Relaxed structures: PbCd3Se4

In PbCd3Se4, a fraction x of the Se atoms was replaced by S. Every composition used one cell of 8 atoms with 4 of these sites, and the atoms and the lattice relaxed.

PbCd3Se4 (I-42m), relaxed in r2SCAN (our DFT code):
{"group": "I-42m", "cell": {"a": 6.331, "c": 12.519}, "sites": [["Cd", "2a", 0, 0, 0], ["Cd", "4d", 0, 0.5, 0.25], ["Pb", "2b", 0, 0, 0.5], ["Se", "8i", 0.2304, 0.2304, 0.8661]]}

PbCd3Se4 (I-42m), relaxed in LDA (GPAW):
{"group": "I-42m", "cell": {"a": 6.189, "c": 12.275}, "sites": [["Cd", "2a", 0, 0, 0], ["Cd", "4d", 0, 0.5, 0.25], ["Pb", "2b", 0, 0, 0.5], ["Se", "8i", 0.2299, 0.2299, 0.8658]]}

PbCd3Se4 (I-42m), relaxed in MS1 (VASP):
{"group": "I-42m", "cell": {"a": 6.341, "c": 12.607}, "sites": [["Cd", "2a", 0, 0, 0], ["Cd", "4d", 0, 0.5, 0.25], ["Pb", "2b", 0, 0, 0.5], ["Se", "8i", 0.231, 0.231, 0.8664]]}

PbCd3Se3S (Cm), relaxed in r2SCAN (our DFT code):
{"group": "Cm", "cell": {"a": 8.817, "b": 8.746, "c": 7.402, "beta": 122.38}, "sites": [["Cd", "2a", 0.4958, 0.5, 0.9926], ["Cd", "4b", 0.008, 0.2469, 0.5052], ["Pb", "2a", 0.4746, 0, 0.0011], ["S", "2a", 0.0793, 0, 0.7144], ["Se", "2a", 0.1363, 0.5, 0.7511], ["Se", "4b", 0.149, 0.2322, 0.2652]]}

PbCd3Se3S (Cm), relaxed in PBEsol (our DFT code):
{"group": "Cm", "cell": {"a": 8.813, "b": 8.665, "c": 7.397, "beta": 123.45}, "sites": [["Cd", "2a", 0.4986, 0.5, 0.9929], ["Cd", "4b", 0.0059, 0.2462, 0.505], ["Pb", "2a", 0.477, 0, 0.9949], ["S", "2a", 0.0827, 0, 0.719], ["Se", "2a", 0.1386, 0.5, 0.7477], ["Se", "4b", 0.1456, 0.2327, 0.2677]]}

PbCd3Se2S2 (C2), relaxed in LDA (GPAW):
{"group": "C2", "cell": {"a": 13.224, "b": 5.584, "c": 6.211, "beta": 111.36}, "sites": [["Cd", "2a", 0, 0.0009, 0], ["Cd", "4c", 0.2446, 0.0114, 0.7484], ["Pb", "2b", 0, 0.4241, 0.5], ["S", "4c", 0.1409, 0.2515, 0.9336], ["Se", "4c", 0.1219, 0.7746, 0.3777]]}

PbCd3Se2S2 (C2), relaxed in MS1 (VASP):
{"group": "C2", "cell": {"a": 13.553, "b": 6.084, "c": 6.264, "beta": 113.63}, "sites": [["Cd", "2a", 0, 0.0072, 0], ["Cd", "4c", 0.248, 0.0045, 0.7563], ["Pb", "2b", 0, 0.4606, 0.5], ["S", "4c", 0.139, 0.239, 0.9222], ["Se", "4c", 0.1269, 0.7726, 0.3719]]}

PbCd3SeS3 (Cm), relaxed in r2SCAN (our DFT code):
{"group": "Cm", "cell": {"a": 8.381, "b": 8.779, "c": 7.12, "beta": 121.14}, "sites": [["Cd", "2a", 0.4996, 0.5, 0.0034], ["Cd", "4b", 0.0058, 0.2478, 0.4961], ["Pb", "2a", 0.4766, 0, 0.0299], ["S", "2a", 0.0828, 0, 0.7074], ["S", "4b", 0.1509, 0.2273, 0.2579], ["Se", "2a", 0.1274, 0.5, 0.7512]]}

PbCd3SeS3 (Cm), relaxed in PBEsol (our DFT code):
{"group": "Cm", "cell": {"a": 8.317, "b": 8.699, "c": 7.07, "beta": 121.36}, "sites": [["Cd", "2a", 0.0004, 0, 0.0032], ["Cd", "4b", 0.0057, 0.2481, 0.4959], ["Pb", "2a", 0.4766, 0, 0.0298], ["S", "2a", 0.0831, 0, 0.7076], ["S", "4b", 0.1504, 0.2271, 0.2585], ["Se", "2a", 0.1278, 0.5, 0.7505]]}

PbCd3S4 (I-42m), relaxed in PBEsol (our DFT code):
{"group": "I-42m", "cell": {"a": 6.016, "c": 11.903}, "sites": [["Cd", "2a", 0, 0, 0], ["Cd", "4d", 0, 0.5, 0.25], ["Pb", "2b", 0, 0, 0.5], ["S", "8i", 0.2291, 0.2291, 0.8653]]}

PbCd3S4 (I-42m), relaxed in LDA (GPAW):
{"group": "I-42m", "cell": {"a": 5.939, "c": 11.754}, "sites": [["Cd", "2a", 0, 0, 0], ["Cd", "4d", 0, 0.5, 0.25], ["Pb", "2b", 0, 0, 0.5], ["S", "8i", 0.2286, 0.2286, 0.865]]}

PbCd3S4 (I-42m), relaxed in MS1 (VASP):
{"group": "I-42m", "cell": {"a": 6.102, "c": 12.065}, "sites": [["Cd", "2a", 0, 0, 0], ["Cd", "4d", 0, 0.5, 0.25], ["Pb", "2b", 0, 0, 0.5], ["S", "8i", 0.23, 0.23, 0.8659]]}
